Relaxed structures: MnAlGe

One point defect at a time was put into MnAlGe: Al vacancy; Mn-on-Al antisite; Al-on-Mn antisite. The perfect cell has 24 atoms. Its lattice was held, and the atoms relaxed.

A neutral Al vacancy in MnAlGe (P4/nmm), 24-atom cell, spin-polarized, relaxed in PBEsol (GPAW):
{"group": "I4mm", "cell": {"a": 7.72, "c": 11.651}, "sites": [["Al", "2a", 0, 0, 0.1001], ["Al", "4b", 0, 0.5, 0.1027], ["Al", "8c", 0.247, 0.247, 0.3983], ["Ge", "2a", 0, 0, 0.3896], ["Ge", "2a", 0, 0, 0.8846], ["Ge", "4b", 0, 0.5, 0.3866], ["Ge", "8c", 0.2384, 0.2384, 0.6133], ["Mn", "8d", 0, 0.2485, 0.2473], ["Mn", "8d", 0, 0.2512, 0.7519]]}

A neutral Mn-on-Al antisite in MnAlGe (P4/nmm), 24-atom cell, spin-polarized, relaxed in PBEsol (GPAW):
{"group": "I4mm", "cell": {"a": 7.72, "c": 11.651}, "sites": [["Al", "2a", 0, 0, 0.1016], ["Al", "4b", 0, 0.5, 0.1031], ["Al", "8c", 0.2461, 0.2461, 0.3972], ["Ge", "2a", 0, 0, 0.3861], ["Ge", "2a", 0, 0, 0.8866], ["Ge", "4b", 0, 0.5, 0.387], ["Ge", "8c", 0.2421, 0.2421, 0.6132], ["Mn", "2a", 0, 0, 0.6032], ["Mn", "8d", 0, 0.2508, 0.7529], ["Mn", "8d", 0, 0.2513, 0.2473]]}

A neutral Al-on-Mn antisite in MnAlGe (P4/nmm), 24-atom cell, spin-polarized, relaxed in PBEsol (GPAW):
{"group": "I-4m2", "cell": {"a": 7.72, "c": 11.651}, "sites": [["Al", "2a", 0, 0, 0], ["Al", "8i", 0, 0.2453, 0.637], ["Al", "8i", 0, 0.2612, 0.1561], ["Ge", "8i", 0, 0.2486, 0.3731], ["Ge", "8i", 0, 0.2585, 0.8519], ["Mn", "2b", 0, 0, 0.5], ["Mn", "4f", 0, 0.5, 0.5037], ["Mn", "8g", 0.2358, 0.2358, 0]]}
